Relaxed structures: TaNbC

One point defect at a time was put into TaNbC: Nb vacancy; O interstitial. The perfect cell has 27 atoms. Its lattice was held, and the atoms relaxed.

A neutral Nb vacancy in TaNbC (P3m1), 27-atom cell, relaxed in PBEsol (VASP):
{"group": "R3m", "cell": {"a": 9.308, "c": 14.807}, "sites": [["C", "9b", 0.2191, 0.4382, 0.7754], ["C", "9b", 0.2208, 0.4417, 0.1119], ["C", "9b", 0.2213, 0.4426, 0.4443], ["Nb", "3a", 0, 0, 0.5266], ["Nb", "3a", 0, 0, 0.8622], ["Nb", "18c", 0.0057, 0.3368, 0.8615], ["Ta", "9b", 0.109, 0.2179, 0.0305], ["Ta", "9b", 0.1105, 0.2211, 0.6916], ["Ta", "9b", 0.111, 0.5555, 0.0285]]}

A neutral O interstitial in TaNbC (P3m1), 27-atom cell, relaxed in PBEsol (VASP):
{"group": "R3m", "cell": {"a": 9.308, "c": 14.807}, "sites": [["C", "3a", 0, 0, 0.3259], ["C", "3a", 0, 0, 0.6729], ["C", "3a", 0, 0, 0.9996], ["C", "18c", 0.0002, 0.3337, 0.9998], ["Nb", "9b", 0.1098, 0.2195, 0.4158], ["Nb", "9b", 0.1102, 0.5551, 0.418], ["Nb", "9b", 0.111, 0.5555, 0.7508], ["O", "3a", 0, 0, 0.4998], ["Ta", "9b", 0.2206, 0.1103, 0.5847], ["Ta", "9b", 0.2216, 0.4432, 0.9154], ["Ta", "9b", 0.2221, 0.4442, 0.5829]]}
